Crystal record: Cs2RuBrCl5 (I4mm)

Cs2RuBrCl5 was built from K2RuBr6 (Fm-3m) by replacing K by Cs, then replacing 83.3% of the Br by Cl in an ordered pattern.

Structure relaxed by r2SCAN in our DFT code. Relaxed separately: PBEsol (our DFT code) and the machine-learned potential MACE-MPA-0.

Computing times, on virtual CPUs of a shared AMD EPYC server
Method | k-points | One run
r2SCAN (our DFT code) | 6×6×6 | 2.4 min on 1 CPU
PBEsol (our DFT code) | 6×6×6 | 71 s on 1 CPU
HSE12s (VASP) | 3×3×3 | not given
MACE-MPA-0 | n/a | 1.2 s on 1 CPU
PBEsol+DMFT (w2dynamics) | 6×6×6 | not given
One run is the wall time to compute the 9-atom cell from scratch, at fixed geometry with those k-points, plus any analysis of its bands, orbitals and charges, which differs between methods. DMFT's k-points and times are for primitive cells, which can have fewer atoms, and one run covers its bands and all the iterations of its loop.

The formation energy's elemental references include the Br2 molecule. Bulk Cs2RuBrCl5 was computed with parallel spins. At its relaxed geometry under PBEsol, the lower of two antiparallel starts ends about 20 meV per magnetic atom higher, and no other order was tried. A review of the runs doubts the band gap and formation energy from r2SCAN (our DFT code) and r2SCAN (our DFT code, second run), as the run may have ended in a false, metastable or unconverged electronic or spin state.

Property | Method and value
Formation energy (eV/atom) | r2SCAN gives −1.506, PBEsol gives −1.306, MACE-MPA-0 gives −1.362
Spin moment per atom (μB) | r2SCAN gives 0.22, PBEsol gives 0.22
Volume per atom (Å³) | r2SCAN gives 31.14, PBEsol gives 29.51, MACE-MPA-0 gives 34.41
Bulk modulus (GPa) | PBEsol gives 12, MACE-MPA-0 gives 8

It has no band gap in r2SCAN, and the states at the Fermi level are mainly Ru d and Cl p. The hybrid HSE06 in our DFT code has no result, as its electronic state failed the program's own checks. The hybrid HSE06 in the program VASP has no result, as it failed a test of convergence. Dynamical mean-field theory (PBEsol+DMFT in w2dynamics; U = 4.8 eV and J = 0.62 eV on Ru d; a static U of 3 eV on Br p and 4 eV on Cl p) describes the paramagnet at 600 K. Such results depend on U and J, and a gap is typically 0.6 eV off. The paramagnet is an insulator, whose states are 71% Ru d just below the gap and 79% just above. It has a gap of about 0.5 eV and unscreened d moments of up to 1.8 μB.

At 0 K, r2SCAN finds it unstable, with imaginary vibration at the zone centre (down to 166i cm⁻¹), though PBEsol finds no imaginary vibration at the zone centre.

data_Cs2RuBrCl5
_symmetry_space_group_name_H-M 'I4mm'
_symmetry_Int_Tables_number 107
_cell_length_a 7.377
_cell_length_b 7.377
_cell_length_c 10.301
_cell_angle_alpha 90
_cell_angle_beta 90
_cell_angle_gamma 90
loop_
_atom_site_label
_atom_site_fract_x
_atom_site_fract_y
_atom_site_fract_z
Cs1 0 0.5 0.2483
Cl1 0.2757 0.2757 0.4985
Cl2 0 0 0.7695
Br1 0 0 0.2412
Ru1 0 0 0.9987